Crystal record: Ba2Bi2S5 (C2/m)

The starting structure is a calculated one from the Alexandria database (agm003314076).

Method
The geometry is from r2SCAN (our DFT code, 500 eV cutoff) under symmetry constraints. Single-point runs followed with the hybrid HSE06 (VASP). Values from PBEsol (our DFT code) follow a separate relaxation.

Computing times, on virtual CPUs of a shared Intel Xeon server
Method | k-points | One run
r2SCAN (our DFT code) | 5×5×4 | 2 min on 1 CPU
PBEsol (our DFT code) | 5×5×4 | 86 s on 1 CPU
r2SCAN+D3(BJ)-ATM (our DFT code) | 5×5×4 | 54 s on 1 CPU
HSE06 (VASP) | 3×3×2 | not given
DSH (VASP) | 3×3×2 | not given
One run is the wall time to compute the 9-atom cell from scratch, at fixed geometry with those k-points, plus any analysis of its bands, orbitals and charges, which differs between methods. One run of DSH (VASP) leaves out the run for its permittivity.

Spin-orbit coupling is left out of the properties listed below, though the crystal holds Bi. The formation energy's elemental references include the S8 molecule. A static permittivity above about 25 can be sensitive to the pseudopotential for Ba. Programs then differ by 10 to 40%, and two that agree can share an error.

Properties
Band gap (eV): r2SCAN gives 1.68, HSE06 gives 2.02, PBEsol gives 1.40
Formation energy (eV/atom): r2SCAN gives −1.304, PBEsol gives −1.164
Volume per atom (Å³): r2SCAN gives 30.35, PBEsol gives 29.36
Mean static permittivity: r2SCAN gives 59.8, PBEsol gives 38.4
Bulk modulus (GPa): PBEsol gives 52
Harmonic-mean electron mass (m_e): r2SCAN gives 0.375, PBEsol gives 0.339

In r2SCAN the valence edge is mainly S p; the conduction edge is mainly Bi p.

Stability
At 0 K, r2SCAN finds no imaginary vibration at the zone centre.

Structure
The crystal is monoclinic (C2/m). Its primitive cell in POSCAR format:
Ba2Bi2S5
1.0
7.3026 -2.6878 -0.013
7.3026 2.6878 -0.013
-4.8804 0 6.9672
S Ba Bi
5 2 2
Direct
0 0 0
0.1216 0.1216 0.4931
0.8784 0.8784 0.5069
0.3553 0.3553 0.0892
0.6447 0.6447 0.9108
0.3807 0.3807 0.7339
0.6193 0.6193 0.2661
0.1105 0.1105 0.8077
0.8895 0.8895 0.1923